Relaxed structures: Al5PSb4

One point defect at a time was put into Al5PSb4: Al vacancy (next to 1 P and 3 Sb); Al vacancy (next to 4 Sb); Sb-on-Al antisite (next to 4 Sb). The perfect cell has 40 atoms. Its lattice was held, and the atoms relaxed.

Al5PSb4 (I-4), relaxed in r2SCAN+D3(BJ)-ATM:
{"group": "I-4", "cell": {"a": 9.49, "c": 6.013}, "sites": [["Al", "2c", 0, 0.5, 0.25], ["Al", "8g", 0.0924, 0.8138, 0.7266], ["P", "2b", 0, 0, 0.5], ["Sb", "8g", 0.1011, 0.2942, 0.9991]]}

A neutral Al vacancy (next to 1 P and 3 Sb) in Al5PSb4 (I-4), 40-atom cell, relaxed in r2SCAN:
39
Lattice="0 9.5298 6.0319 0 9.5298 -6.0319 -9.5298 0 6.0319" pbc="T T T"
P -0.004 9.545 -3.033
Al -0.893 11.311 -1.64
Al -4.749 9.536 -1.496
Al -2.999 5.674 -1.39
P -4.789 4.817 -0.004
Sb -0.962 6.738 -0.012
Sb -6.738 8.554 -0.017
Sb -2.788 10.475 0.041
P -4.777 14.256 0.018
Sb -0.963 16.183 0.048
Al -3.873 3.035 1.339
Al -5.667 6.56 1.39
Al -3.864 12.516 1.411
Al -1.723 18.28 1.511
Al -7.802 10.417 1.594
Al -0.057 14.157 1.647
Al -1.68 8.663 1.704
Sb -3.763 17.17 2.924
Sb -5.723 1.941 2.982
Sb -1.958 3.822 3.026
Sb -7.589 5.702 3.044
Sb -3.773 7.57 3.005
Sb -5.768 11.51 2.976
Sb -7.548 15.241 3.015
P -0.005 9.534 3.095
Sb -2.011 13.128 3.289
Al -8.637 7.769 4.376
Al -4.697 9.593 4.461
Al -6.596 3.831 4.69
Al -3.011 5.643 4.685
Al -6.564 13.41 4.69
Sb -2.624 10.783 5.778
Sb -8.727 2.752 5.984
Sb -6.656 8.593 6.008
Sb -8.575 12.289 6.07
Al -5.637 6.536 7.379
Al -9.522 4.765 7.524
Al -7.798 10.321 7.737
Al -8.677 7.74 10.376

A neutral Al vacancy (next to 1 P and 3 Sb) in Al5PSb4 (I-4), 40-atom cell, relaxed in PBEsol:
39
Lattice="0 9.4989 6.0143 0 9.4989 -6.0143 -9.4989 0 6.0143" pbc="T T T"
P -0.003 9.52 -3.034
Al -0.892 11.274 -1.642
Al -4.732 9.499 -1.492
Al -2.978 5.652 -1.39
P -4.766 4.8 -0.006
Sb -0.955 6.73 0
Sb -6.726 8.523 -0.019
Sb -2.774 10.437 0.049
P -4.767 14.197 0.022
Sb -0.961 16.12 0.052
Al -3.847 3.006 1.311
Al -5.647 6.536 1.385
Al -3.824 12.485 1.421
Al -1.717 18.231 1.49
Al -7.787 10.403 1.57
Al -1.666 8.648 1.725
Al -0.06 14.099 1.652
Sb -3.741 17.111 2.907
Sb -5.699 1.933 2.965
Sb -1.954 3.811 3.009
Sb -7.562 5.679 3.043
Sb -3.766 7.551 3.003
Sb -5.75 11.487 2.957
Sb -7.529 15.193 3.001
P -0.041 9.569 3.155
Sb -1.969 13.039 3.332
Al -8.609 7.752 4.359
Al -4.678 9.582 4.459
Al -6.586 3.801 4.685
Al -3.011 5.621 4.673
Al -6.543 13.372 4.683
Sb -2.551 10.767 5.711
Sb -8.773 2.71 5.897
Sb -6.641 8.575 5.998
Sb -8.546 12.238 6.056
Al -5.617 6.514 7.353
Al -9.483 4.73 7.482
Al -7.788 10.28 7.741
Al -8.665 7.719 10.34

A neutral Al vacancy (next to 1 P and 3 Sb) in Al5PSb4 (I-4), 40-atom cell, relaxed in r2SCAN+D3(BJ)-ATM:
39
Lattice="0 9.4899 6.0127 0 9.4899 -6.0127 -9.4899 0 6.0127" pbc="T T T"
P -0.005 9.506 -3.026
Al -0.89 11.263 -1.636
Al -4.727 9.494 -1.492
Al -2.983 5.651 -1.387
P -4.768 4.799 -0.006
Sb -0.957 6.715 -0.009
Sb -6.711 8.517 -0.018
Sb -2.775 10.429 0.043
P -4.759 14.191 0.02
Sb -0.959 16.109 0.05
Al -3.853 3.02 1.328
Al -5.643 6.532 1.386
Al -3.843 12.463 1.41
Al -1.714 18.207 1.497
Al -7.772 10.376 1.584
Al -0.057 14.092 1.647
Al -1.67 8.631 1.706
Sb -3.743 17.098 2.909
Sb -5.695 1.932 2.969
Sb -1.95 3.807 3.015
Sb -7.556 5.677 3.037
Sb -3.758 7.539 2.998
Sb -5.748 11.465 2.964
Sb -7.519 15.179 3.005
P -0.014 9.513 3.105
Sb -1.996 13.057 3.295
Al -8.6 7.739 4.361
Al -4.677 9.558 4.449
Al -6.571 3.808 4.675
Al -3.002 5.617 4.671
Al -6.539 13.356 4.677
Sb -2.595 10.749 5.742
Sb -8.708 2.732 5.949
Sb -6.629 8.561 5.991
Sb -8.539 12.235 6.052
Al -5.614 6.508 7.355
Al -9.481 4.741 7.495
Al -7.769 10.276 7.72
Al -8.646 7.709 10.344

A neutral Al vacancy (next to 4 Sb) in Al5PSb4 (I-4), 40-atom cell, spin-polarized, relaxed in r2SCAN:
{"group": "I-4", "cell": {"a": 13.477, "c": 12.064}, "sites": [["Al", "2a", 0, 0, 0], ["Al", "2b", 0, 0, 0.5], ["Al", "2d", 0, 0.5, 0.75], ["Al", "8g", 0.1087, 0.7996, 0.7375], ["Al", "8g", 0.1097, 0.3003, 0.4866], ["Al", "8g", 0.1101, 0.7874, 0.2403], ["Al", "8g", 0.1115, 0.2995, 0.9898], ["P", "8g", 0.2483, 0.2488, 0.3753], ["Sb", "8g", 0.0471, 0.6352, 0.3692], ["Sb", "8g", 0.0504, 0.1545, 0.1258], ["Sb", "8g", 0.0516, 0.655, 0.874], ["Sb", "8g", 0.0569, 0.1533, 0.6234]]}

A neutral Al vacancy (next to 4 Sb) in Al5PSb4 (I-4), 40-atom cell, spin-polarized, relaxed in PBEsol:
{"group": "I-4", "cell": {"a": 13.434, "c": 12.029}, "sites": [["Al", "2a", 0, 0, 0], ["Al", "2b", 0, 0, 0.5], ["Al", "2d", 0, 0.5, 0.75], ["Al", "8g", 0.108, 0.8, 0.7372], ["Al", "8g", 0.1083, 0.3012, 0.4847], ["Al", "8g", 0.1111, 0.786, 0.2407], ["Al", "8g", 0.1119, 0.3008, 0.9913], ["P", "8g", 0.248, 0.7519, 0.6241], ["Sb", "8g", 0.0457, 0.6288, 0.3638], ["Sb", "8g", 0.0499, 0.1549, 0.1264], ["Sb", "8g", 0.0515, 0.6551, 0.8747], ["Sb", "8g", 0.0581, 0.1537, 0.623]]}

A neutral Al vacancy (next to 4 Sb) in Al5PSb4 (I-4), 40-atom cell, spin-polarized, relaxed in r2SCAN+D3(BJ)-ATM:
{"group": "I-4", "cell": {"a": 13.421, "c": 12.025}, "sites": [["Al", "2a", 0, 0, 0], ["Al", "2b", 0, 0, 0.5], ["Al", "2d", 0, 0.5, 0.75], ["Al", "8g", 0.1084, 0.7998, 0.7374], ["Al", "8g", 0.1095, 0.3005, 0.4864], ["Al", "8g", 0.1102, 0.7867, 0.2403], ["Al", "8g", 0.1116, 0.2997, 0.99], ["P", "8g", 0.2482, 0.2486, 0.3754], ["Sb", "8g", 0.0466, 0.6335, 0.3684], ["Sb", "8g", 0.0503, 0.1546, 0.126], ["Sb", "8g", 0.0515, 0.6551, 0.874], ["Sb", "8g", 0.0575, 0.1532, 0.6234]]}

A neutral Sb-on-Al antisite (next to 4 Sb) in Al5PSb4 (I-4), 40-atom cell, relaxed in r2SCAN:
{"group": "I-4", "cell": {"a": 13.477, "c": 12.064}, "sites": [["Al", "2a", 0, 0, 0], ["Al", "2b", 0, 0, 0.5], ["Al", "2d", 0, 0.5, 0.75], ["Al", "8g", 0.1086, 0.7993, 0.2368], ["Al", "8g", 0.1116, 0.2945, 0.9842], ["Al", "8g", 0.1122, 0.7965, 0.7382], ["Al", "8g", 0.1134, 0.2949, 0.4926], ["P", "8g", 0.2474, 0.7493, 0.1268], ["Sb", "2c", 0, 0.5, 0.25], ["Sb", "8g", 0.0512, 0.1522, 0.6279], ["Sb", "8g", 0.0522, 0.6535, 0.8746], ["Sb", "8g", 0.054, 0.1538, 0.1238], ["Sb", "8g", 0.0557, 0.6691, 0.389]]}

A neutral Sb-on-Al antisite (next to 4 Sb) in Al5PSb4 (I-4), 40-atom cell, relaxed in PBEsol:
{"group": "I-4", "cell": {"a": 13.434, "c": 12.029}, "sites": [["Al", "2a", 0, 0, 0], ["Al", "2b", 0, 0, 0.5], ["Al", "2d", 0, 0.5, 0.75], ["Al", "8g", 0.1083, 0.7991, 0.236], ["Al", "8g", 0.1115, 0.2946, 0.9841], ["Al", "8g", 0.1119, 0.7965, 0.7374], ["Al", "8g", 0.1141, 0.2948, 0.4927], ["P", "8g", 0.2475, 0.7494, 0.1267], ["Sb", "2c", 0, 0.5, 0.25], ["Sb", "8g", 0.0519, 0.152, 0.6279], ["Sb", "8g", 0.0524, 0.6537, 0.8744], ["Sb", "8g", 0.0546, 0.1537, 0.1238], ["Sb", "8g", 0.0554, 0.6692, 0.389]]}

A neutral Sb-on-Al antisite (next to 4 Sb) in Al5PSb4 (I-4), 40-atom cell, relaxed in r2SCAN+D3(BJ)-ATM:
{"group": "I-4", "cell": {"a": 13.421, "c": 12.025}, "sites": [["Al", "2a", 0, 0, 0], ["Al", "2b", 0, 0, 0.5], ["Al", "2d", 0, 0.5, 0.75], ["Al", "8g", 0.1085, 0.7992, 0.2367], ["Al", "8g", 0.1116, 0.2945, 0.9841], ["Al", "8g", 0.1122, 0.7965, 0.7381], ["Al", "8g", 0.1136, 0.2949, 0.4927], ["P", "8g", 0.2474, 0.7493, 0.1268], ["Sb", "2c", 0, 0.5, 0.25], ["Sb", "8g", 0.0512, 0.1521, 0.6279], ["Sb", "8g", 0.0523, 0.6535, 0.8745], ["Sb", "8g", 0.0541, 0.1538, 0.1238], ["Sb", "8g", 0.0557, 0.6692, 0.3892]]}
